Relaxed structures: Zn2GeO4

One point defect at a time was put into Zn2GeO4: Ge vacancy; Zn vacancy; Li interstitial. The perfect cell has 28 atoms. Its lattice was held, and the atoms relaxed.

A neutral Ge vacancy in Zn2GeO4 (I-42d), 28-atom cell, spin-polarized, relaxed in PBEsol (VASP):
{"group": "P-4", "cell": {"a": 7.137, "c": 6.636}, "sites": [["Ge", "1b", 0, 0, 0.5], ["Ge", "2g", 0, 0.5, 0.7456], ["O", "4h", 0.0142, 0.207, 0.3538], ["O", "4h", 0.0199, 0.292, 0.8924], ["O", "4h", 0.2105, 0.5152, 0.6041], ["O", "4h", 0.2556, 0.4927, 0.1195], ["Zn", "4h", 0.159, 0.7412, 0.1221], ["Zn", "4h", 0.2488, 0.352, 0.364]]}

A neutral Zn vacancy in Zn2GeO4 (I-42d), 28-atom cell, spin-polarized, relaxed in PBEsol (VASP):
27
Lattice="0 0 6.6355 -7.1368 0 0 0 -7.1368 0" pbc="T T T"
O -5.032 -7.013 0.665
O -2.063 -0.129 0.704
O -2.036 -3.445 0.846
Zn -6.09 -5.343 0.857
Zn -1.061 -1.821 0.871
O -5.036 -3.683 0.955
Ge -3.554 -7.097 1.654
O -0.015 -5.617 2.406
O -7.017 -1.473 2.387
Zn -5.353 -2.507 2.488
O -3.553 -5.617 2.571
O -3.688 -1.473 2.589
Ge -0.015 -7.097 3.323
O -5.669 -3.683 4.022
Zn -4.615 -5.343 4.12
O -1.532 -3.445 4.13
Zn -2.508 -1.821 4.105
O -5.674 -7.013 4.312
O -1.505 -0.129 4.273
Ge -0.025 -3.573 4.987
O -3.736 -2.111 5.619
O -3.486 -5.085 5.692
Zn -1.784 -6.053 5.806
Zn -5.353 -1.061 5.806
O -0.083 -5.085 5.92
O -6.969 -2.111 5.994
Ge -3.543 -3.573 6.625

A neutral Li interstitial in Zn2GeO4 (I-42d), 28-atom cell, relaxed in PBEsol (VASP):
29
Lattice="0 0 6.6355 -7.1368 0 0 0 -7.1368 0" pbc="T T T"
Ge -3.565 -3.497 0.062
O -5.085 -7.053 0.725
O -2.045 -7.077 0.725
Zn -5.989 -5.335 0.799
Zn -1.141 -1.659 0.799
O -5.099 -3.554 0.989
O -2.031 -3.44 0.989
Ge -3.565 -7.065 1.631
O -0.112 -5.525 2.354
O -7.018 -1.469 2.354
Zn -1.962 -4.733 2.54
Li -7.133 -3.497 2.471
Zn -5.168 -2.261 2.54
O -3.644 -5.57 2.575
O -3.486 -1.424 2.575
Ge -7.133 -7.065 3.277
O -5.726 -3.581 3.944
O -1.404 -3.413 3.944
O -1.508 -7.12 4.203
O -5.622 -7.011 4.203
Zn -4.716 -5.269 4.2
Zn -2.414 -1.725 4.2
Ge -7.133 -3.497 5.056
O -3.497 -4.978 5.71
O -3.633 -2.016 5.71
Zn -1.792 -5.961 5.77
Zn -5.338 -1.033 5.77
O -0.062 -5.027 5.92
O -7.068 -1.967 5.92
